Relaxed structures: Zr2Ir

In Zr2Ir, one Ir atom in 8 was replaced by Si, Cu or Ag. All runs used one cell of 24 atoms, in which the atoms and the lattice relaxed.

Si substituting for Ir in Zr2Ir (I4/mcm), 1 in 8, relaxed in r2SCAN (VASP):
{"group": "I422", "cell": {"a": 9.218, "c": 11.38}, "sites": [["Ir", "2a", 0, 0, 0], ["Ir", "4c", 0, 0.5, 0], ["Ir", "4d", 0, 0.5, 0.25], ["Ir", "4e", 0, 0, 0.2525], ["Si", "2b", 0, 0, 0.5], ["Zr", "16k", 0.0803, 0.2518, 0.1244], ["Zr", "16k", 0.0818, 0.249, 0.6239]]}

Si substituting for Ir in Zr2Ir (I4/mcm), 1 in 8, relaxed in PBEsol (VASP):
{"group": "I422", "cell": {"a": 9.165, "c": 11.127}, "sites": [["Ir", "2a", 0, 0, 0], ["Ir", "4c", 0, 0.5, 0], ["Ir", "4d", 0, 0.5, 0.25], ["Ir", "4e", 0, 0, 0.2516], ["Si", "2b", 0, 0, 0.5], ["Zr", "16k", 0.0842, 0.2489, 0.6241], ["Zr", "16k", 0.0851, 0.2519, 0.1242]]}

Cu substituting for Ir in Zr2Ir (I4/mcm), 1 in 8, relaxed in r2SCAN (VASP):
{"group": "I422", "cell": {"a": 9.229, "c": 11.347}, "sites": [["Cu", "2b", 0, 0, 0.5], ["Ir", "2a", 0, 0, 0], ["Ir", "4c", 0, 0.5, 0], ["Ir", "4d", 0, 0.5, 0.25], ["Ir", "4e", 0, 0, 0.2586], ["Zr", "16k", 0.0792, 0.25, 0.1252], ["Zr", "16k", 0.0817, 0.2518, 0.6245]]}

Cu substituting for Ir in Zr2Ir (I4/mcm), 1 in 8, relaxed in PBEsol (VASP):
{"group": "I422", "cell": {"a": 9.17, "c": 11.103}, "sites": [["Cu", "2b", 0, 0, 0.5], ["Ir", "2a", 0, 0, 0], ["Ir", "4c", 0, 0.5, 0], ["Ir", "4d", 0, 0.5, 0.25], ["Ir", "4e", 0, 0, 0.2583], ["Zr", "16k", 0.083, 0.2501, 0.1251], ["Zr", "16k", 0.0849, 0.2512, 0.6244]]}

Ag substituting for Ir in Zr2Ir (I4/mcm), 1 in 8, relaxed in r2SCAN (VASP):
{"group": "I422", "cell": {"a": 9.263, "c": 11.414}, "sites": [["Ag", "2b", 0, 0, 0.5], ["Ir", "2a", 0, 0, 0], ["Ir", "4c", 0, 0.5, 0], ["Ir", "4d", 0, 0.5, 0.25], ["Ir", "4e", 0, 0, 0.2544], ["Zr", "16k", 0.0791, 0.2488, 0.1248], ["Zr", "16k", 0.0832, 0.2566, 0.6277]]}

Ag substituting for Ir in Zr2Ir (I4/mcm), 1 in 8, relaxed in PBEsol (VASP):
{"group": "I422", "cell": {"a": 9.198, "c": 11.182}, "sites": [["Ag", "2b", 0, 0, 0.5], ["Ir", "2a", 0, 0, 0], ["Ir", "4c", 0, 0.5, 0], ["Ir", "4d", 0, 0.5, 0.25], ["Ir", "4e", 0, 0, 0.254], ["Zr", "16k", 0.0827, 0.2492, 0.1247], ["Zr", "16k", 0.0861, 0.2556, 0.6275]]}
